Relaxed structures: Ag6GaBi

Biaxial strain was applied to Ag6GaBi in the (001) plane. Positive strain is tensile. Indices refer to the conventional cell of the ordered crystal (Pmm2). On the hexagonal axes of the simpler crystal in which Ga and Bi aren't told apart, (001) is of the type {10-10}. The atoms and the rest of the lattice relaxed, so that the only stress is the imposed one.

Ag6GaBi (Pmm2), -0.75% biaxial strain in the (001) plane, relaxed in PBE (VASP):
{"group": "Pmm2", "cell": {"a": 3.141, "b": 9.568, "c": 5.245}, "sites": [["Ag", "1b", 0, 0.5, 0.987], ["Ag", "1d", 0.5, 0.5, 0.5033], ["Ag", "2g", 0, 0.2674, 0.3313], ["Ag", "2h", 0.5, 0.2559, 0.8495], ["Bi", "1c", 0.5, 0, 0.4908], ["Ga", "1a", 0, 0, 0.9906]]}

Ag6GaBi (Pmm2), -1.5% biaxial strain in the (001) plane, relaxed in PBE (VASP):
{"group": "Pmm2", "cell": {"a": 3.117, "b": 9.495, "c": 5.295}, "sites": [["Ag", "1b", 0, 0.5, 0.9887], ["Ag", "1d", 0.5, 0.5, 0.5074], ["Ag", "2g", 0, 0.2671, 0.3282], ["Ag", "2h", 0.5, 0.2548, 0.8487], ["Bi", "1c", 0.5, 0, 0.4918], ["Ga", "1a", 0, 0, 0.9918]]}

Ag6GaBi (Pmm2), -2.25% biaxial strain in the (001) plane, relaxed in PBE (VASP):
{"group": "Pmm2", "cell": {"a": 3.093, "b": 9.423, "c": 5.353}, "sites": [["Ag", "1b", 0, 0.5, 0.9897], ["Ag", "1d", 0.5, 0.5, 0.5113], ["Ag", "2g", 0, 0.2669, 0.3246], ["Ag", "2h", 0.5, 0.2537, 0.8481], ["Bi", "1c", 0.5, 0, 0.4933], ["Ga", "1a", 0, 0, 0.9937]]}

Ag6GaBi (Pmm2), -2.25% biaxial strain in the (001) plane, other dimensions held, relaxed in PBE (VASP):
{"group": "Pmm2", "cell": {"a": 3.093, "b": 9.423, "c": 5.199}, "sites": [["Ag", "1b", 0, 0.5, 0.9884], ["Ag", "1d", 0.5, 0.5, 0.5051], ["Ag", "2g", 0, 0.2664, 0.3311], ["Ag", "2h", 0.5, 0.2541, 0.8492], ["Bi", "1c", 0.5, 0, 0.4894], ["Ga", "1a", 0, 0, 0.99]]}
